Relaxed structures: Pb2ZrTiO6

In Pb2ZrTiO6, every Pb atom was replaced by Ge, Sn or Ba. Each began in the structure of Pb2ZrTiO6, and the atoms and the lattice relaxed within its symmetry.

Pb2ZrTiO6 (Fm-3m), unstable to distortion according to a learned potential, relaxed in PBE+U (VASP):
{"group": "Fm-3m", "cell": {"a": 8.165}, "sites": [["O", "24e", 0, 0, 0.2561], ["Pb", "8c", 0.25, 0.25, 0.25], ["Ti", "4b", 0, 0, 0.5], ["Zr", "4a", 0, 0, 0]]}

Ge2ZrTiO6 (Fm-3m), unstable to distortion according to a learned potential, relaxed in r2SCAN (VASP):
{"group": "Fm-3m", "cell": {"a": 7.961}, "sites": [["Ge", "8c", 0.25, 0.25, 0.25], ["O", "24e", 0, 0, 0.2578], ["Ti", "4b", 0, 0, 0.5], ["Zr", "4a", 0, 0, 0]]}

Ge2ZrTiO6 (Fm-3m), unstable to distortion according to a learned potential, relaxed in PBE+U (VASP):
{"group": "Fm-3m", "cell": {"a": 8.044}, "sites": [["Ge", "8c", 0.25, 0.25, 0.25], ["O", "24e", 0, 0, 0.2563], ["Ti", "4b", 0, 0, 0.5], ["Zr", "4a", 0, 0, 0]]}

Sn2ZrTiO6 (Fm-3m), unstable to distortion according to a learned potential, relaxed in PBE (Quantum ESPRESSO):
{"group": "Fm-3m", "cell": {"a": 8.111}, "sites": [["O", "24e", 0, 0, 0.2578], ["Sn", "8c", 0.25, 0.25, 0.25], ["Ti", "4b", 0, 0, 0.5], ["Zr", "4a", 0, 0, 0]]}

Sn2ZrTiO6 (Fm-3m), unstable to distortion according to a learned potential, relaxed in PBE+U (VASP):
{"group": "Fm-3m", "cell": {"a": 8.14}, "sites": [["O", "24e", 0, 0, 0.2562], ["Sn", "8c", 0.25, 0.25, 0.25], ["Ti", "4b", 0, 0, 0.5], ["Zr", "4a", 0, 0, 0]]}

Sn2ZrTiO6 (Fm-3m), unstable to distortion according to a learned potential, relaxed in LDA (CP2K):
{"group": "Fm-3m", "cell": {"a": 7.962}, "sites": [["O", "24e", 0, 0, 0.2578], ["Sn", "8c", 0.25, 0.25, 0.25], ["Ti", "4b", 0, 0, 0.5], ["Zr", "4a", 0, 0, 0]]}

Ba2ZrTiO6 (Fm-3m), relaxed in PBE+U (VASP):
{"group": "Fm-3m", "cell": {"a": 8.274}, "sites": [["Ba", "8c", 0.25, 0.25, 0.25], ["O", "24e", 0, 0, 0.2557], ["Ti", "4b", 0, 0, 0.5], ["Zr", "4a", 0, 0, 0]]}

Ba2ZrTiO6 (Fm-3m), held on the lattice of Pb2ZrTiO6, relaxed in r2SCAN (VASP):
{"group": "Fm-3m", "cell": {"a": 8.093}, "sites": [["Ba", "8c", 0.25, 0.25, 0.25], ["O", "24e", 0, 0, 0.2573], ["Ti", "4b", 0, 0, 0.5], ["Zr", "4a", 0, 0, 0]]}

Ba2ZrTiO6 (Fm-3m), held on the lattice of Pb2ZrTiO6, relaxed in PBE (Quantum ESPRESSO):
{"group": "Fm-3m", "cell": {"a": 8.144}, "sites": [["Ba", "8c", 0.25, 0.25, 0.25], ["O", "24e", 0, 0, 0.2574], ["Ti", "4b", 0, 0, 0.5], ["Zr", "4a", 0, 0, 0]]}

Ba2ZrTiO6 (Fm-3m), held on the lattice of Pb2ZrTiO6, relaxed in PBE+U (VASP):
{"group": "Fm-3m", "cell": {"a": 8.166}, "sites": [["Ba", "8c", 0.25, 0.25, 0.25], ["O", "24e", 0, 0, 0.2558], ["Ti", "4b", 0, 0, 0.5], ["Zr", "4a", 0, 0, 0]]}
